Relaxed structures: Ta2AsP

Films of Ta2AsP with (100) faces were cut to different thicknesses. Each has the bulk's composition, and bare surfaces. Indices refer to the conventional cell of the ordered crystal (Imm2). On the tetragonal axes of the simpler crystal in which P and As aren't told apart, (100) is of the type {100}. The in-plane lattice was held at the bulk's, and all atoms relaxed.

The (100) surface of Ta2AsP (Imm2), 5.1 Å film, relaxed in PBE:
12
Lattice="11.59 0 0 0 3.4179 0 0 0 16.3781" pbc="T T F"
As 4.737 1.709 6.301
Ta 2.724 0 6.545
Ta 0.422 1.709 6.53
P 7.589 0 6.589
Ta 5.705 0 8.189
As 10.727 0 8.189
P 2.101 1.709 8.189
Ta 8.519 1.709 8.189
Ta 2.724 0 9.833
P 7.589 0 9.789
Ta 0.422 1.709 9.848
As 4.737 1.709 10.077

The (100) surface of Ta2AsP (Imm2), 6.8 Å film, relaxed in PBE:
16
Lattice="11.59 0 0 0 3.4179 0 0 0 18.0671" pbc="T T F"
As 4.675 1.709 6.311
P 7.605 0 6.393
Ta 0.463 1.709 6.623
Ta 2.73 0 6.788
Ta 5.784 0 8.045
Ta 8.608 1.709 7.954
As 10.704 0 8.094
P 1.961 1.709 8.466
P 7.756 0 9.601
As 4.909 1.709 9.973
Ta 11.579 1.709 10.022
Ta 2.813 0 10.113
Ta 8.525 1.709 11.279
Ta 6.258 0 11.444
P 1.81 1.709 11.674
As 10.47 0 11.756

The (100) surface of Ta2AsP (Imm2), 8.4 Å film, relaxed in PBE:
20
Lattice="11.59 0 0 0 3.4179 0 0 0 19.7562" pbc="T T F"
As 4.699 1.709 6.303
Ta 0.424 1.709 6.517
Ta 2.721 0 6.625
P 7.72 0 6.559
Ta 5.806 0 8.066
As 10.654 0 8.061
Ta 8.569 1.709 8.207
P 1.966 1.709 8.304
Ta 2.901 0 9.878
P 7.618 0 9.878
Ta 0.005 1.709 9.878
As 4.883 1.709 9.878
P 1.966 1.709 11.453
Ta 8.569 1.709 11.549
Ta 5.806 0 11.69
As 10.654 0 11.696
Ta 2.721 0 13.132
P 7.72 0 13.198
Ta 0.424 1.709 13.239
As 4.699 1.709 13.453

The (100) surface of Ta2AsP (Imm2), 10.1 Å film, relaxed in PBE:
24
Lattice="11.59 0 0 0 3.4179 0 0 0 21.4452" pbc="T T F"
As 4.712 1.709 6.279
P 7.693 0 6.499
Ta 0.464 1.709 6.573
Ta 2.744 0 6.706
Ta 5.797 0 8.03
As 10.67 0 8.055
Ta 8.572 1.709 8.111
P 2.003 1.709 8.378
P 7.649 0 9.795
As 4.84 1.709 9.842
Ta 0.011 1.709 9.884
Ta 2.845 0 10.025
Ta 8.64 1.709 11.421
Ta 5.806 0 11.561
As 10.635 0 11.603
P 1.853 1.709 11.65
P 7.798 0 13.067
Ta 2.777 0 13.334
Ta 0.002 1.709 13.415
As 4.875 1.709 13.391
Ta 8.539 1.709 14.739
Ta 6.259 0 14.872
P 1.898 1.709 14.947
As 10.507 0 15.167
